YAlN2 (P3m1)

YAlN2 was derived from InGaN2 (P3m1; itself made from GaN by substitution) by replacing In by Y, then replacing Ga by Al.

We optimised the atoms and lattice with plane-wave PBEsol in our DFT code, keeping the symmetry. We then ran the hybrid HSE06@PBE (GPAW) and LAK (VASP) on the result. For comparison we relaxed it with the machine-learned potential PET-MAD-S 1.6.

Property | Method and value
Band gap (eV) | PBEsol gives 1.76, HSE06@PBE gives 2.90, LAK gives 2.54
Formation energy (eV/atom) | PBEsol gives −1.289, PET-MAD-S 1.6 gives −1.444
Volume per atom (Å³) | PBEsol gives 14.10, PET-MAD-S 1.6 gives 14.32
Mean static permittivity | PBEsol gives 12.5
Bulk modulus (GPa) | PBEsol gives 138, PET-MAD-S 1.6 gives 138
Harmonic-mean electron mass (m_e) | PBEsol gives 0.248
Harmonic-mean hole mass (m_e) | PBEsol gives 1.92
Mean electronic permittivity | PBEsol gives 6.26
Shear modulus (GPa) | PBEsol gives 42, PET-MAD-S 1.6 gives 43

In PBEsol the gap is indirect; the valence edge is mainly N p; the conduction edge is mainly N s and Al s.

At 0 K, PBEsol finds no imaginary vibration at the zone centre.

{"space_group": "P3m1 (No. 156)", "abc_angstrom": [3.463, 3.463, 5.431], "angles": [90, 90, 120], "sites": [["N", "1b", 0.3333, 0.6667, 0.9147], ["N", "1a", 0, 0, 0.3454], ["Al", "1a", 0, 0, 0.0037], ["Y", "1b", 0.3333, 0.6667, 0.4862]]}

Y has 4 N at 2.14 to 2.33 Å; Al has 4 N at 1.86 to 2.06 Å.

Computing times, on virtual CPUs of a shared Intel Xeon (Granite Rapids) server
Method | k-points | One run
PBEsol (our DFT code) | 10×10×6 | 18 s on 1 CPU
LAK (VASP) | 10×10×6 | not given
HSE06@PBE (GPAW) | 6×6×3 | not given
PET-MAD-S 1.6 | n/a | under 1 s on 1 CPU
One run is the wall time to compute the 4-atom cell from scratch, at fixed geometry with those k-points, plus any analysis of its bands, orbitals and charges, which differs between methods.